Trigonal RbNa2 from first principles

This crystal was derived from Rb (Im-3m) by replacing 66.7% of the Rb by Na in an ordered pattern.

Structure relaxed by PBEsol in the program Quantum ESPRESSO. Relaxed separately: the machine-learned potential MACE-MPA-0.

Computing times, on virtual CPUs of a shared Intel Xeon server
Method | k-points | One run
PBEsol (Quantum ESPRESSO) | 7×7×5 | 1.9 min on 4 CPUs
TPSS (VASP) | 7×7×5 | not given
MACE-MPA-0 | n/a | under 1 s on 1 CPU
One run is the wall time to compute the 6-atom cell from scratch, at fixed geometry with those k-points, plus any analysis of its bands, orbitals and charges, which differs between methods.

A machine-learned potential finds that this structure, once disturbed, distorts and gains at least 32 meV per atom. The density of states is a broadened average over interpolated bands, and can be 20% or more from the value at the Fermi level itself. The k-mesh alone changes the proportions of a cell here by 2.6%, so axial ratios and single lattice constants are uncertain by about that much.

The crystal is trigonal, P-3m1 (No. 164), with a = 6.551 Å, c = 8.275 Å. Its sites are Na 2d (2/3, 1/3, 0.354), 1a (0, 0, 0), 1b (0, 0, 1/2); Rb 2d (1/3, 2/3, 0.176).

Formation energy (eV/atom): PBEsol gives 0.048, MACE-MPA-0 gives 0.048
Volume per atom (Å³): PBEsol gives 51.26, MACE-MPA-0 gives 52.96
Bulk modulus (GPa): PBEsol gives 5
Density of states within 0.4 eV of E_F (states/eV per atom): PBEsol gives 0.60
Shear modulus (GPa): PBEsol gives 1
Debye temperature from elasticity (K): PBEsol gives 88

It has no band gap in PBEsol.

At 0 K, PBEsol finds no imaginary vibration at the zone centre, though MACE-MPA-0 finds almost no stiffness against one strain. In PBEsol it is unstable against its elements.